Tetragonal LaYP2O8 from first principles

This crystal was modelled from YPO4 (I41/amd) by replacing 50% of the Y by La in an ordered pattern.

VASP relaxed the cell in PBEsol, with PBE PAW potentials (O, P, Y_sv, La), a 520 eV cutoff, Gaussian smearing of 0.02 eV, at least 30 steps in each loop of a response to a field. That geometry also served for the hybrid HSE06 (VASP). A copy was also relaxed with the machine-learned potential SevenNet-0.

Computing times, on virtual CPUs of a shared server
Method | k-points | One run
PBEsol (VASP) | 6×6×6 | not given
r2SCAN (Quantum ESPRESSO) | 6×6×6 | 8.8 min on 8 CPUs
HSE06 (VASP) | 3×3×3 | not given
SevenNet-0 | n/a | under 1 s on 1 CPU
One run is the wall time to compute the 12-atom cell from scratch, at fixed geometry with those k-points, plus any analysis of its bands, orbitals and charges, which differs between methods.

The formation energy's elemental references include orthorhombic P.

The crystal is tetragonal (I-4m2). Its primitive cell in extended XYZ format, in Å:
12
Lattice="-3.528 3.528 3.072 3.528 -3.528 3.072 3.528 3.528 -3.072" pbc="T T T"
O 3.528 2.283 -0.932
O 4.722 0 0.55
O 2.334 0 0.55
O 0 1.245 2.14
O 2.283 3.528 0.932
O 3.528 1.194 2.522
O 3.528 -1.194 2.522
O 1.245 0 4.004
P 3.528 0 1.536
P 0 0 3.072
La 0 0 0
Y 0 3.528 1.536

Y has 8 O at 2.36 to 2.40 Å.

At 0 K, PBEsol finds no imaginary vibration at the zone centre. Its PBEsol energy of mixing from YPO4 and LaPO4 in the I41/amd structure is +22 meV/atom.

Band gap (eV): PBEsol gives 5.55, HSE06 gives 7.58
Formation energy (eV/atom): PBEsol gives −3.118, SevenNet-0 gives −3.051
Volume per atom (Å³): PBEsol gives 12.75, SevenNet-0 gives 13.20
Mean static permittivity: PBEsol gives 10.0
Bulk modulus (GPa): PBEsol gives 133, SevenNet-0 gives 117
Long-wavelength refractive index: PBEsol gives 1.84

In PBEsol the gap is direct; the valence edge is mainly O p.